Monoclinic Pt3Cu4 from first principles

The starting structure is that of Cu (Fm-3m), with 3/7 of the Cu replaced by Pt in one ordered arrangement.

Method
Our DFT code relaxed the cell in r2SCAN, with our DFT code's soft PAW datasets, plane waves to 500 eV, Gaussian smearing of 0.1 eV. That geometry also served for the hybrid HSE06 (our DFT code). A copy was also relaxed with PBEsol (our DFT code) and the machine-learned potential PET-OMAD-S.

Computing times, on virtual CPUs of a shared Intel Xeon server
Method | k-points | One run
r2SCAN (our DFT code) | 14×14×7 | 2 min on 2 CPUs
r2SCAN (VASP) | 14×14×7 | not given
PBEsol (our DFT code) | 14×14×7 | 86 s on 2 CPUs
r2SCAN+SOC (our DFT code) | 14×14×7 | 2.5 min on 6 CPUs
SCAN+rVV10 (VASP) | 14×14×7 | not given
HSE06 (our DFT code) | 13×13×7 | 1.7 min on 16 CPUs
HSE12s (our DFT code) | 13×13×7 | 1.8 min on 16 CPUs
PET-OMAD-S | n/a | under 1 s on 1 CPU
One run is the wall time to compute the 7-atom cell from scratch, at fixed geometry with those k-points, plus any analysis of its bands, orbitals and charges, which differs between methods.

HSE06 tends to make a metal's bands too wide and its moments too large, so a GGA is often nearer to measurement. The density of states is a broadened average over interpolated bands, and can be 20% or more from the value at the Fermi level itself.

Structure
The crystal is monoclinic, C2/m (No. 12), with a = 11.097 Å, b = 2.731 Å, c = 6.483 Å, β = 109.4°. Its sites are Cu 4i (0.4220, 0, 0.276), 4i (0.7168, 0, 0.139); Pt 4i (0.1378, 0, 0.431), 2a (0, 0, 0).

Properties
Property | Method and value
Formation energy (eV/atom) | r2SCAN gives −0.133, PBEsol gives −0.104, PET-OMAD-S gives −0.106
Volume per atom (Å³) | r2SCAN gives 13.24, PBEsol gives 13.04, PET-OMAD-S gives 13.02
Bulk modulus (GPa) | PBEsol gives 215, PET-OMAD-S gives 191
Density of states at E_F (states/eV per atom) | r2SCAN gives 0.52, HSE06 gives 0.33, PBEsol gives 0.58
Shear modulus (GPa) | PBEsol gives 69, PET-OMAD-S gives 58
Debye temperature from elasticity (K) | PBEsol gives 302, PET-OMAD-S gives 278
Highest phonon at Γ (cm⁻¹) | PBEsol gives 239, PET-OMAD-S gives 230

It has no band gap in r2SCAN, and the states at the Fermi level are mainly Pt d and Cu d. It has none in HSE06 or HSE12s either.

Stability
At 0 K, PBEsol finds no imaginary vibration at the zone centre.